Relaxed structures: La2InSi2

One point defect at a time was put into La2InSi2: Si vacancy; La-on-In antisite. The perfect cell has 30 atoms. Its lattice was held, and the atoms relaxed.

La2InSi2 (P4/mbm), relaxed in r2SCAN:
{"group": "P4/mbm", "cell": {"a": 7.53, "c": 4.497}, "sites": [["In", "2b", 0, 0, 0.5], ["La", "4g", 0.1812, 0.6812, 0], ["Si", "4h", 0.1107, 0.3893, 0.5]]}

La2InSi2 (P4/mbm), relaxed in PBEsol:
{"group": "P4/mbm", "cell": {"a": 7.379, "c": 4.46}, "sites": [["In", "2b", 0, 0, 0.5], ["La", "4g", 0.1803, 0.6803, 0], ["Si", "4h", 0.1135, 0.3865, 0.5]]}

La2InSi2 (P4/mbm), relaxed in r2SCAN+SOC:
{"group": "P4/mbm", "cell": {"a": 7.531, "c": 4.494}, "sites": [["In", "2b", 0, 0, 0.5], ["La", "4g", 0.1812, 0.6812, 0], ["Si", "4h", 0.1108, 0.3892, 0.5]]}

A neutral Si vacancy in La2InSi2 (P4/mbm), 30-atom cell, relaxed in r2SCAN:
{"group": "Amm2", "cell": {"a": 13.49, "b": 10.649, "c": 10.649}, "sites": [["In", "4d", 0, 0.2436, 0.2499], ["In", "8f", 0.3308, 0.249, 0.7485], ["La", "2b", 0.5, 0, 0.3204], ["La", "2b", 0.5, 0, 0.6825], ["La", "4c", 0.1643, 0, 0.6798], ["La", "4c", 0.1695, 0, 0.3202], ["La", "4e", 0.5, 0.1806, 0.9985], ["La", "8f", 0.1651, 0.18, 0.9972], ["Si", "2a", 0, 0, 0.1162], ["Si", "4c", 0.3298, 0, 0.888], ["Si", "4c", 0.3329, 0, 0.1101], ["Si", "4d", 0, 0.1106, 0.4984], ["Si", "8f", 0.332, 0.1112, 0.5054]]}

A neutral Si vacancy in La2InSi2 (P4/mbm), 30-atom cell, relaxed in PBEsol:
{"group": "Amm2", "cell": {"a": 13.381, "b": 10.435, "c": 10.435}, "sites": [["In", "4d", 0, 0.2444, 0.2487], ["In", "8f", 0.3308, 0.2499, 0.749], ["La", "2b", 0.5, 0, 0.3211], ["La", "2b", 0.5, 0, 0.6813], ["La", "4c", 0.1646, 0, 0.6803], ["La", "4c", 0.1687, 0, 0.321], ["La", "4e", 0.5, 0.1799, 0.999], ["La", "8f", 0.1649, 0.1786, 0.9968], ["Si", "2a", 0, 0, 0.1161], ["Si", "4c", 0.3311, 0, 0.8855], ["Si", "4c", 0.3326, 0, 0.1128], ["Si", "4d", 0, 0.1131, 0.5001], ["Si", "8f", 0.3319, 0.1139, 0.5042]]}

A neutral Si vacancy in La2InSi2 (P4/mbm), 30-atom cell, relaxed in r2SCAN+SOC:
{"group": "Amm2", "cell": {"a": 13.482, "b": 10.65, "c": 10.65}, "sites": [["In", "4d", 0, 0.2434, 0.2499], ["In", "8f", 0.3308, 0.2489, 0.7484], ["La", "2b", 0.5, 0, 0.3204], ["La", "2b", 0.5, 0, 0.6826], ["La", "4c", 0.1641, 0, 0.6798], ["La", "4c", 0.1696, 0, 0.3202], ["La", "4e", 0.5, 0.1806, 0.9985], ["La", "8f", 0.1651, 0.18, 0.9972], ["Si", "2a", 0, 0, 0.1163], ["Si", "4c", 0.3298, 0, 0.888], ["Si", "4c", 0.3329, 0, 0.1102], ["Si", "4d", 0, 0.1106, 0.4982], ["Si", "8f", 0.332, 0.1113, 0.5055]]}

A neutral La-on-In antisite in La2InSi2 (P4/mbm), 30-atom cell, relaxed in r2SCAN:
{"group": "P4", "cell": {"a": 7.53, "c": 13.49}, "sites": [["In", "1a", 0, 0, 0.1709], ["In", "1a", 0, 0, 0.5036], ["In", "1a", 0, 0, 0.8304], ["In", "1b", 0.5, 0.5, 0.4944], ["In", "1b", 0.5, 0.5, 0.8485], ["La", "1b", 0.5, 0.5, 0.1438], ["La", "4d", 0.1665, 0.3089, 0.9973], ["La", "4d", 0.1758, 0.3141, 0.3375], ["La", "4d", 0.184, 0.321, 0.6685], ["Si", "4d", 0.1112, 0.6106, 0.5024], ["Si", "4d", 0.1131, 0.6096, 0.8329], ["Si", "4d", 0.1162, 0.6073, 0.1699]]}

A neutral La-on-In antisite in La2InSi2 (P4/mbm), 30-atom cell, relaxed in PBEsol:
{"group": "P4", "cell": {"a": 7.379, "c": 13.381}, "sites": [["In", "1a", 0, 0, 0.1722], ["In", "1a", 0, 0, 0.5024], ["In", "1a", 0, 0, 0.8308], ["In", "1b", 0.5, 0.5, 0.4958], ["In", "1b", 0.5, 0.5, 0.8476], ["La", "1b", 0.5, 0.5, 0.137], ["La", "4d", 0.1661, 0.3112, 0.9986], ["La", "4d", 0.1769, 0.3171, 0.3365], ["La", "4d", 0.1829, 0.3216, 0.6686], ["Si", "4d", 0.1136, 0.6135, 0.5024], ["Si", "4d", 0.1155, 0.6127, 0.8334], ["Si", "4d", 0.1167, 0.6118, 0.1704]]}

A neutral La-on-In antisite in La2InSi2 (P4/mbm), 30-atom cell, relaxed in r2SCAN+SOC:
{"group": "P4", "cell": {"a": 7.531, "c": 13.482}, "sites": [["In", "1a", 0, 0, 0.1708], ["In", "1a", 0, 0, 0.5036], ["In", "1a", 0, 0, 0.8303], ["In", "1b", 0.5, 0.5, 0.4942], ["In", "1b", 0.5, 0.5, 0.8483], ["La", "1b", 0.5, 0.5, 0.1448], ["La", "4d", 0.1667, 0.309, 0.9973], ["La", "4d", 0.1757, 0.314, 0.3375], ["La", "4d", 0.1841, 0.321, 0.6684], ["Si", "4d", 0.1112, 0.6106, 0.5024], ["Si", "4d", 0.113, 0.6096, 0.8329], ["Si", "4d", 0.1161, 0.6073, 0.1698]]}
